Crystal record: Ba2SbAsO7 (Imma)

Ba2SbAsO7 was modelled from Sr2Sb2O7 (Imma) by replacing Sr by Ba, then replacing 50% of the Sb by As in an ordered pattern.

We optimised the atoms and lattice with plane-wave r2SCAN, keeping the symmetry. We then ran the hybrid HSE06 on the result. For comparison we relaxed it with PBEsol.

Computing times, on virtual CPUs of a shared AMD EPYC server
Method | k-points | One run
r2SCAN | 4×4×4 | 74 s on 1 CPU
PBEsol | 4×4×4 | 56 s on 1 CPU
r2SCAN+D3(BJ) | 4×4×4 | 39 s on 1 CPU
HSE06 | 2×2×2 | 66 s on 1 CPU
DD-RSH-CAM | 2×2×2 | 90 s on 1 CPU
One run is the wall time to compute the 22-atom cell from scratch, at fixed geometry with those k-points, plus any analysis of its bands, orbitals and charges, which differs between methods. One run of DD-RSH-CAM leaves out the run for its permittivity.

Spin-orbit coupling is left out of the properties listed below, though the crystal holds Sb.

The crystal is orthorhombic (Imma). Its primitive cell in fractional coordinates:
a, b, c = 7.506, 7.506, 7.506 Å; α, β, γ = 119.65°, 92.62°, 117.36°
O 0.6077 0.8577 0.75
O 0.3923 0.1423 0.25
O 0.8843 0.3051 0.5792
O 0.1157 0.6949 0.4208
O 0.2259 0.3051 0.9208
O 0.7741 0.6949 0.0792
O 0.1897 0.7619 0.806
O 0.8103 0.2381 0.194
O 0.4559 0.3837 0.694
O 0.5441 0.6163 0.306
O 0.8103 0.6163 0.5722
O 0.1897 0.3837 0.4278
O 0.5441 0.2381 0.9278
O 0.4559 0.7619 0.0722
Ba 0.5 0 0.5
Ba 0 0 0
Ba 0 0.5 0
Ba 0 0 0.5
As 0 0.5 0.5
As 0.5 0.5 0
Sb 0.5 0 0
Sb 0.5 0.5 0.5

Property | r2SCAN | HSE06 | PBEsol
Band gap (eV) | 1.50 | 2.53 | 0.90
Formation energy (eV/atom) | −2.108 | n/a | −2.007
Volume per atom (Å³) | 13.88 | n/a | 13.81
Mean static permittivity | 21.5 | n/a | n/a
Bulk modulus (GPa) | n/a | n/a | 136
Harmonic-mean electron mass (m_e) | 0.340 | n/a | 0.317

In r2SCAN the gap is indirect; the valence edge is mainly O p. The hybrid DD-RSH-CAM in a DFT program disagrees on the band gap, giving 3.96 eV.

At 0 K, r2SCAN finds no imaginary vibration at the zone centre.